Relaxed structures: Hf4ZrC5

Films of Hf4ZrC5 with (100) faces were cut to different thicknesses. Each has the bulk's composition, and bare surfaces. Indices refer to the conventional cell of the ordered crystal (C2/m). On the cubic axes of the simpler crystal in which Zr and Hf aren't told apart, (100) is of the type {211}. The in-plane lattice was held at the bulk's, and all atoms relaxed.

The (100) surface of Hf4ZrC5 (C2/m), 4.7 Å film, relaxed in PBEsol:
10
Lattice="8.0001 0 0 0 3.2672 0 0 0 16.7867" pbc="T T F"
Hf 0.041 1.634 6.705
C 4.106 1.634 6.697
Hf 5.284 0 7.389
C 1.175 0 7.455
Zr 2.668 1.634 8.393
C 6.668 1.634 8.393
C 4.16 0 9.332
Hf 0.051 0 9.398
C 1.229 1.634 10.09
Hf 5.294 1.634 10.082

The (100) surface of Hf4ZrC5 (C2/m), 9.4 Å film, relaxed in PBEsol:
20
Lattice="8.0001 0 0 0 3.2672 0 0 0 21.5007" pbc="T T F"
Hf 0.006 1.634 6.688
C 4.186 1.634 6.718
C 1.165 0 7.385
Hf 5.3 0 7.534
Zr 2.705 1.634 8.307
C 6.71 1.634 8.39
C 4.018 0 9.317
Hf 0.004 0 9.377
C 1.341 1.634 10.282
Hf 5.337 1.634 10.346
Hf 2.667 0 11.155
C 6.662 0 11.219
Hf 0 1.634 12.124
C 3.985 1.634 12.183
C 1.294 0 13.111
Zr 5.299 0 13.193
Hf 2.703 1.634 13.966
C 6.839 1.634 14.116
C 3.818 0 14.783
Hf 7.998 0 14.812

The (100) surface of Hf4ZrC5 (C2/m), 14.1 Å film, relaxed in PBEsol:
30
Lattice="8.0001 0 0 0 3.2672 0 0 0 26.2147" pbc="T T F"
Hf 0.022 1.634 6.692
C 4.192 1.634 6.718
C 1.176 0 7.386
Hf 5.311 0 7.536
Zr 2.713 1.634 8.311
C 6.717 1.634 8.381
C 4.021 0 9.313
Hf 0.022 0 9.398
C 1.34 1.634 10.279
Hf 5.344 1.634 10.324
Hf 2.669 0 11.201
C 6.675 0 11.21
C 3.988 1.634 12.148
Hf 0.01 1.634 12.19
C 1.336 0 13.107
Zr 5.336 0 13.107
Hf 2.661 1.634 14.024
C 6.683 1.634 14.067
Hf 0.003 0 15.013
C 3.996 0 15.005
C 1.331 1.634 15.935
Hf 5.327 1.634 15.891
Hf 2.65 0 16.816
C 6.65 0 16.902
C 3.955 1.634 17.834
Zr 7.958 1.634 17.903
Hf 5.361 0 18.678
C 1.495 0 18.828
Hf 2.65 1.634 19.522
C 6.479 1.634 19.497

The (100) surface of Hf4ZrC5 (C2/m), 18.9 Å film, relaxed in PBEsol:
40
Lattice="8.0001 0 0 0 3.2672 0 0 0 30.9287" pbc="T T F"
Hf 0.029 1.634 6.692
C 4.197 1.634 6.716
C 1.181 0 7.387
Hf 5.313 0 7.534
Zr 2.719 1.634 8.313
C 6.723 1.634 8.377
C 4.026 0 9.31
Hf 0.025 0 9.399
C 1.346 1.634 10.281
Hf 5.347 1.634 10.33
Hf 2.673 0 11.208
C 6.678 0 11.205
C 3.996 1.634 12.144
Hf 0.019 1.634 12.194
C 1.341 0 13.102
Zr 5.335 0 13.122
Hf 2.673 1.634 14.051
C 6.69 1.634 14.059
Hf 0.012 0 14.995
C 3.992 0 14.998
C 1.347 1.634 15.931
Hf 5.327 1.634 15.934
Hf 2.666 0 16.878
C 6.65 0 16.87
Zr 0.004 1.634 17.807
C 3.998 1.634 17.827
Hf 5.32 0 18.735
C 1.343 0 18.785
Hf 2.666 1.634 19.721
C 6.661 1.634 19.723
C 3.993 0 20.648
Hf 7.992 0 20.599
Hf 5.314 1.634 21.53
C 1.313 1.634 21.619
Zr 2.62 0 22.616
C 6.617 0 22.551
Hf 0.026 1.634 23.394
C 4.158 1.634 23.542
C 1.142 0 24.212
Hf 5.311 0 24.237
